Relaxed structures: Pb2CdS2Se

Films of Pb2CdS2Se with (10-10) faces were cut to different thicknesses. Each has the bulk's composition, and bare surfaces. Indices refer to the conventional cell of the ordered crystal (P-3m1). The in-plane lattice was held at the bulk's, and all atoms relaxed.

Pb2CdS2Se (P-3m1), relaxed in PBEsol (GPAW):
{"group": "P-3m1", "cell": {"a": 4.097, "c": 10.029}, "sites": [["Cd", "1b", 0, 0, 0.5], ["Pb", "2d", "1/3", "2/3", 0.8149], ["S", "2d", "1/3", "2/3", 0.3598], ["Se", "1a", 0, 0, 0]]}

The (10-10) surface of Pb2CdS2Se (P-3m1), 3.6 Å film, relaxed in PBEsol (GPAW):
6
Lattice="4.0968 0 0 0 10.0294 0 0 0 15.3697" pbc="T T F"
Pb 0 8.569 6.374
S 0 3.41 7.397
Se 2.048 0 7.685
Cd 2.048 5.015 7.685
S 0 6.62 7.972
Pb 0 1.46 8.996

The (10-10) surface of Pb2CdS2Se (P-3m1), 7.1 Å film, relaxed in PBEsol (GPAW):
12
Lattice="4.0968 0 0 0 10.0294 0 0 0 18.9244" pbc="T T F"
Pb 0 8.155 6.643
S 0 3.973 6.697
Se 2.048 9.808 7.526
Cd 2.048 4.902 7.791
Pb 0 1.93 8.541
S 0 6.665 8.924
S 2.048 3.365 10
Pb 2.048 8.099 10.384
Cd 0 5.128 11.134
Se 0 0.221 11.398
S 2.048 6.056 12.227
Pb 2.048 1.875 12.281

The (10-10) surface of Pb2CdS2Se (P-3m1), 10.7 Å film, relaxed in PBEsol (GPAW):
18
Lattice="4.0968 0 0 0 10.0294 0 0 0 22.479" pbc="T T F"
S 0 3.846 6.7
Pb 0 8.147 6.661
Se 2.048 9.923 7.424
Cd 2.048 4.849 7.8
Pb 0 1.985 8.649
S 0 6.588 8.848
Pb 2.048 8.308 10.062
S 2.048 3.586 10.154
Se 0 0 11.239
Cd 0 5.015 11.239
S 2.048 6.443 12.325
Pb 2.048 1.722 12.417
S 0 3.441 13.631
Pb 0 8.045 13.83
Cd 2.048 5.181 14.679
Se 2.048 0.106 15.055
Pb 0 1.882 15.818
S 0 6.184 15.779

The (10-10) surface of Pb2CdS2Se (P-3m1), 14.2 Å film, relaxed in PBEsol (GPAW):
24
Lattice="4.0968 0 0 0 10.0294 0 0 0 26.0336" pbc="T T F"
S 0 3.944 6.682
Pb 0 8.139 6.655
Se 2.048 9.901 7.445
Cd 2.048 4.907 7.818
Pb 0 2.064 8.612
S 0 6.627 8.886
S 2.048 3.569 10.115
Pb 2.048 8.302 10.051
Se 0 0.12 11.199
Cd 0 4.987 11.343
S 2.048 6.409 12.336
Pb 2.048 1.783 12.48
Pb 0 8.246 13.553
S 0 3.621 13.697
Cd 2.048 5.042 14.691
Se 2.048 9.909 14.835
S 0 6.46 15.919
Pb 0 1.728 15.982
S 2.048 3.402 17.148
Pb 2.048 7.966 17.421
Cd 0 5.123 18.216
Se 0 0.129 18.589
Pb 2.048 1.89 19.378
S 2.048 6.085 19.352
